Relaxed structures: Cd3Zn3As4

In Cd3Zn3As4, every Cd atom was replaced by Mg or Sn. Each began in the structure of Cd3Zn3As4, and the atoms and the lattice relaxed within its symmetry.

Cd3Zn3As4 (P-42m), unstable to distortion according to a learned potential, relaxed in PBE (VASP):
{"group": "P-42m", "cell": {"a": 6.221, "c": 6.199}, "sites": [["As", "4n", 0.248, 0.248, 0.7192], ["Cd", "1d", 0.5, 0.5, 0], ["Cd", "2e", 0, 0.5, 0], ["Zn", "1c", 0, 0, 0.5], ["Zn", "2f", 0, 0.5, 0.5]]}

Mg3Zn3As4 (P-42m), unstable to distortion according to a learned potential, relaxed in PBE (VASP):
{"group": "P-42m", "cell": {"a": 6.114, "c": 6.004}, "sites": [["As", "4n", 0.2473, 0.2473, 0.7383], ["Mg", "1d", 0.5, 0.5, 0], ["Mg", "2e", 0, 0.5, 0], ["Zn", "1c", 0, 0, 0.5], ["Zn", "2f", 0, 0.5, 0.5]]}

Mg3Zn3As4 (P-42m), held on the lattice of Cd3Zn3As4, relaxed in r2SCAN (VASP):
{"group": "P-42m", "cell": {"a": 6.126, "c": 6.121}, "sites": [["As", "4n", 0.2475, 0.2475, 0.7373], ["Mg", "1d", 0.5, 0.5, 0], ["Mg", "2e", 0, 0.5, 0], ["Zn", "1c", 0, 0, 0.5], ["Zn", "2f", 0, 0.5, 0.5]]}

Mg3Zn3As4 (P-42m), held on the lattice of Cd3Zn3As4, relaxed in PBE (VASP):
{"group": "P-42m", "cell": {"a": 6.22, "c": 6.199}, "sites": [["As", "4n", 0.2471, 0.2471, 0.7375], ["Mg", "1d", 0.5, 0.5, 0], ["Mg", "2e", 0, 0.5, 0], ["Zn", "1c", 0, 0, 0.5], ["Zn", "2f", 0, 0.5, 0.5]]}
